Relaxed structures: Ba3ZrTi2O9

Biaxial strain was applied to Ba3ZrTi2O9 in the (001) plane. Positive strain is tensile. The atoms and the rest of the lattice relaxed, so that the only stress is the imposed one.

Ba3ZrTi2O9 (P4/mmm), -1.2% biaxial strain in the (001) plane, relaxed in PBEsol (VASP):
{"group": "P4/mmm", "cell": {"a": 4.011, "c": 12.17}, "sites": [["Ba", "1c", 0.5, 0.5, 0], ["Ba", "2h", 0.5, 0.5, 0.3237], ["O", "1a", 0, 0, 0], ["O", "2e", 0, 0.5, 0.5], ["O", "2g", 0, 0, 0.3231], ["O", "4i", 0, 0.5, 0.1628], ["Ti", "2g", 0, 0, 0.1627], ["Zr", "1b", 0, 0, 0.5]]}

Ba3ZrTi2O9 (P4/mmm), -2.4% biaxial strain in the (001) plane, relaxed in PBEsol (VASP):
{"group": "P4/mmm", "cell": {"a": 3.962, "c": 12.268}, "sites": [["Ba", "1c", 0.5, 0.5, 0], ["Ba", "2h", 0.5, 0.5, 0.3239], ["O", "1a", 0, 0, 0], ["O", "2e", 0, 0.5, 0.5], ["O", "2g", 0, 0, 0.3232], ["O", "4i", 0, 0.5, 0.1628], ["Ti", "2g", 0, 0, 0.1628], ["Zr", "1b", 0, 0, 0.5]]}

Ba3ZrTi2O9 (P4/mmm), -3.6% biaxial strain in the (001) plane, relaxed in PBEsol (VASP):
{"group": "P4/mmm", "cell": {"a": 3.913, "c": 12.373}, "sites": [["Ba", "1c", 0.5, 0.5, 0], ["Ba", "2h", 0.5, 0.5, 0.324], ["O", "1a", 0, 0, 0], ["O", "2e", 0, 0.5, 0.5], ["O", "2g", 0, 0, 0.3232], ["O", "4i", 0, 0.5, 0.1628], ["Ti", "2g", 0, 0, 0.1628], ["Zr", "1b", 0, 0, 0.5]]}

Ba3ZrTi2O9 (P4/mmm), -3.6% biaxial strain in the (001) plane, other dimensions held, relaxed in PBEsol (VASP):
{"group": "P4/mmm", "cell": {"a": 3.913, "c": 12.079}, "sites": [["Ba", "1c", 0.5, 0.5, 0], ["Ba", "2h", 0.5, 0.5, 0.3246], ["O", "1a", 0, 0, 0], ["O", "2e", 0, 0.5, 0.5], ["O", "2g", 0, 0, 0.3235], ["O", "4i", 0, 0.5, 0.163], ["Ti", "2g", 0, 0, 0.1628], ["Zr", "1b", 0, 0, 0.5]]}
